Ba3SrMg4 (P4/mmm)

The starting structure is a calculated one from the Alexandria database (agm005967956).

VASP relaxed the cell in r2SCAN, with PBE PAW potentials (Mg, Sr_sv, Ba_sv_GW), a 520 eV cutoff, Gaussian smearing of 0.1 eV. That geometry also served for the hybrid HSE06 (VASP). A copy was also relaxed with PBEsol (VASP) and the machine-learned potential SevenNet-l3i5.

Computing times, on virtual CPUs of a shared Intel Xeon server
Method | k-points | One run
r2SCAN (VASP) | 8×8×2 | not given
r2SCAN (GPAW) | 8×8×2 | 3.3 min on 8 CPUs
PBEsol (VASP) | 8×8×2 | not given
r2SCAN+D4 (VASP) | 8×8×2 | not given
r2SCAN-L (VASP) | 8×8×2 | not given
HSE06 (VASP) | 8×8×2 | not given
HSE12s (VASP) | 8×8×2 | not given
SevenNet-l3i5 | n/a | under 1 s on 1 CPU
One run is the wall time to compute the 8-atom cell from scratch, at fixed geometry with those k-points, plus any analysis of its bands, orbitals and charges, which differs between methods. HSE06 (VASP) takes its exact exchange from every second k-point along each axis.

HSE06 tends to make a metal's bands too wide and its moments too large, so a GGA is often nearer to measurement. The density of states is a broadened average over interpolated bands, and can be 20% or more from the value at the Fermi level itself. The k-mesh alone can make changes of about 3% in the density of states, so its trend here is hardly resolved.

data_Ba3SrMg4
_symmetry_space_group_name_H-M 'P4/mmm'
_symmetry_Int_Tables_number 123
_cell_length_a 4.37
_cell_length_b 4.37
_cell_length_c 16.974
_cell_angle_alpha 90
_cell_angle_beta 90
_cell_angle_gamma 90
loop_
_atom_site_label
_atom_site_fract_x
_atom_site_fract_y
_atom_site_fract_z
Mg1 0.5 0.5 0.1277
Mg2 0.5 0.5 0.3885
Sr1 0 0 0.5
Ba1 0 0 0
Ba2 0 0 0.2571

Method | Formation energy (eV/atom) | Volume per atom (Å³) | Bulk modulus (GPa) | Density of states at E_F (states/eV per atom)
r2SCAN | −0.049 | 40.51 | n/a | 0.82
HSE06 | n/a | n/a | n/a | 0.66
PBEsol | −0.064 | 38.15 | n/a | 0.84
SevenNet-l3i5 | −0.031 | 40.41 | 16 | n/a

It has no band gap in r2SCAN. It has none in HSE06 or HSE12s either.

At 0 K, SevenNet-l3i5 finds a vibration that is very soft or unstable.